Orthorhombic TaPtCu2 from first principles

This crystal was derived from TaNiCu2 (Pmmn) by replacing Ni by Pt.

Method
The geometry is from r2SCAN (VASP, 500 eV cutoff) under symmetry constraints. Values from the machine-learned potential SevenNet-l3i5 follow a separate relaxation.

Computing times, on virtual CPUs of a shared Intel Xeon server
Method | k-points | One run
r2SCAN (VASP) | 9×7×8 | not given
r2SCAN (GPAW) | 9×7×8 | 4 min on 8 CPUs
OFR2 (VASP) | 9×7×8 | not given
SevenNet-l3i5 | n/a | under 1 s on 1 CPU
One run is the wall time to compute the 8-atom cell from scratch, at fixed geometry with those k-points, plus any analysis of its bands, orbitals and charges, which differs between methods.

The density of states is a broadened average over interpolated bands, and can be 20% or more from the value at the Fermi level itself.

Properties
Formation energy (eV/atom): r2SCAN gives −0.292, SevenNet-l3i5 gives −0.308
Volume per atom (Å³): r2SCAN gives 14.06, SevenNet-l3i5 gives 14.31
Bulk modulus (GPa): SevenNet-l3i5 gives 186
Density of states at E_F (states/eV per atom): r2SCAN gives 0.41

It has no band gap in r2SCAN.

Stability
At 0 K, SevenNet-l3i5 finds no imaginary vibration in a supercell of 64 atoms.

Structure
The crystal is orthorhombic (Pmmn). Its primitive cell in extended XYZ format, in Å:
8
Lattice="4.4492 0 0 0 5.4832 0 0 0 4.6099" pbc="T T T"
Pt 2.225 0 0.732
Pt 0 2.742 3.878
Cu 2.225 4.111 2.982
Cu 0 4.114 1.628
Cu 2.225 1.373 2.982
Cu 0 1.369 1.628
Ta 2.225 2.742 0.677
Ta 0 0 3.933